Relaxed structures: SrGaTaO5

In SrGaTaO5, every O atom was replaced by S or Se. Each began in the structure of SrGaTaO5, and the atoms and the lattice relaxed within its symmetry.

SrGaTaO5 (C2/c), relaxed in r2SCAN (our DFT code):
{"group": "C2/c", "cell": {"a": 6.913, "b": 9.239, "c": 7.483, "beta": 113.99}, "sites": [["Ga", "4e", 0, 0.3136, 0.25], ["O", "4e", 0, 0.0619, 0.75], ["O", "8f", 0.0961, 0.2009, 0.0999], ["O", "8f", 0.2003, 0.4402, 0.4128], ["Sr", "4e", 0, 0.3301, 0.75], ["Ta", "4a", 0, 0, 0]]}

SrGaTaO5 (C2/c), relaxed in TM (VASP):
{"group": "C2/c", "cell": {"a": 6.869, "b": 9.269, "c": 7.475, "beta": 113.24}, "sites": [["Ga", "4e", 0, 0.313, 0.25], ["O", "4e", 0, 0.0636, 0.75], ["O", "8f", 0.0999, 0.2003, 0.0997], ["O", "8f", 0.1987, 0.4389, 0.4195], ["Sr", "4e", 0, 0.3322, 0.75], ["Ta", "4a", 0, 0, 0]]}

SrGaTaO5 (C2/c), relaxed in r2SCAN+D3(BJ) (our DFT code):
{"group": "C2/c", "cell": {"a": 6.869, "b": 9.219, "c": 7.454, "beta": 113.7}, "sites": [["Ga", "4e", 0, 0.3137, 0.25], ["O", "4e", 0, 0.0629, 0.75], ["O", "8f", 0.0973, 0.2007, 0.1002], ["O", "8f", 0.1994, 0.4398, 0.4152], ["Sr", "4e", 0, 0.3309, 0.75], ["Ta", "4a", 0, 0, 0]]}

SrGaTaS5 (C2/c), unstable to distortion according to a learned potential, relaxed in r2SCAN+D3(BJ) (our DFT code):
{"group": "C2/c", "cell": {"a": 8.189, "b": 10.85, "c": 8.998, "beta": 113.1}, "sites": [["Ga", "4e", 0, 0.3116, 0.25], ["S", "4e", 0, 0.0707, 0.75], ["S", "8f", 0.1184, 0.2057, 0.1032], ["S", "8f", 0.1943, 0.4336, 0.4483], ["Sr", "4e", 0, 0.3477, 0.75], ["Ta", "4a", 0, 0, 0]]}

SrGaTaSe5 (C2/c), unstable to distortion according to a learned potential, relaxed in TM (VASP):
{"group": "C2/c", "cell": {"a": 8.581, "b": 11.209, "c": 9.437, "beta": 112.78}, "sites": [["Ga", "4e", 0, 0.3118, 0.25], ["Se", "4e", 0, 0.073, 0.75], ["Se", "8f", 0.1252, 0.2082, 0.1021], ["Se", "8f", 0.1964, 0.4297, 0.4608], ["Sr", "4e", 0, 0.3565, 0.75], ["Ta", "4a", 0, 0, 0]]}

SrGaTaSe5 (C2/c), unstable to distortion according to a learned potential, relaxed in r2SCAN+D3(BJ) (our DFT code):
{"group": "C2/c", "cell": {"a": 8.561, "b": 11.296, "c": 9.425, "beta": 112.83}, "sites": [["Ga", "4e", 0, 0.3124, 0.25], ["Se", "4e", 0, 0.0739, 0.75], ["Se", "8f", 0.1241, 0.2064, 0.1043], ["Se", "8f", 0.1944, 0.432, 0.4569], ["Sr", "4e", 0, 0.3537, 0.75], ["Ta", "4a", 0, 0, 0]]}
